Computed properties of Sr2Ca4TeSe2S3 (C2)

Sr2Ca4TeSe2S3 was derived from SrCa2Te3 (Immm) by replacing 83.3% of the Te by Se in an ordered pattern, then replacing 60% of the Se by S in an ordered pattern.

r2SCAN: meta-GGA DFT (our DFT code), gave the structure
HSE06: hybrid DFT (VASP), at the r2SCAN geometry
PBEsol: plane-wave DFT (our DFT code), relaxed for itself

Computing times, on virtual CPUs of a shared AMD EPYC server
Method | k-points | One run
r2SCAN (our DFT code) | 4×4×4 | 2.6 min on 1 CPU
PBEsol (our DFT code) | 4×4×4 | 1.8 min on 1 CPU
r2SCAN+D3(BJ) (our DFT code) | 4×4×4 | 1.7 min on 1 CPU
mTASK (VASP) | 4×4×4 | not given
HSE06 (VASP) | 2×2×2 | not given
DD-RSH-CAM+SOC (our DFT code) | 2×2×2 | 5.2 min on 2 CPUs
One run is the wall time to compute the 12-atom cell from scratch, at fixed geometry with those k-points, plus any analysis of its bands, orbitals and charges, which differs between methods. One run of DD-RSH-CAM+SOC (our DFT code) leaves out the run for its permittivity.

Spin-orbit coupling is left out of the properties listed below, though the crystal holds Te. The formation energy's elemental references include the S8 molecule.

data_Sr2Ca4TeSe2S3
_symmetry_space_group_name_H-M 'C2'
_symmetry_Int_Tables_number 5
_cell_length_a 7.37
_cell_length_b 12.761
_cell_length_c 7.357
_cell_angle_alpha 90
_cell_angle_beta 109.42
_cell_angle_gamma 90
loop_
_atom_site_label
_atom_site_fract_x
_atom_site_fract_y
_atom_site_fract_z
Ca1 0.2379 0.0831 0.7602
Ca2 0.245 0.9115 0.2402
Sr1 0.2318 0.2559 0.2454
Se1 0 0.7483 0
S1 0 0.2494 0.5
S2 0 0.4256 0
Se2 0 0.923 0.5
S3 0 0.0757 0
Te1 0 0.577 0.5

Method | Band gap (eV) | Formation energy (eV/atom) | Volume per atom (Å³) | Mean static permittivity
r2SCAN | 2.45 | −2.302 | 27.19 | 12.3
HSE06 | 2.94 | n/a | n/a | n/a
PBEsol | 1.83 | −2.034 | 26.22 | 13.2

In r2SCAN the gap is indirect; the valence edge is mainly Te p, Se p and S p; the conduction edge is mainly Ca d and Sr d. mTASK in the program VASP disagrees on the band gap, giving 3.83 eV.

At 0 K, r2SCAN finds no imaginary vibration at the zone centre. Its r2SCAN energy of mixing from Sr2Ca4TeSe5 and Sr2Ca4TeS5 in the C2 structure is +6 meV/atom.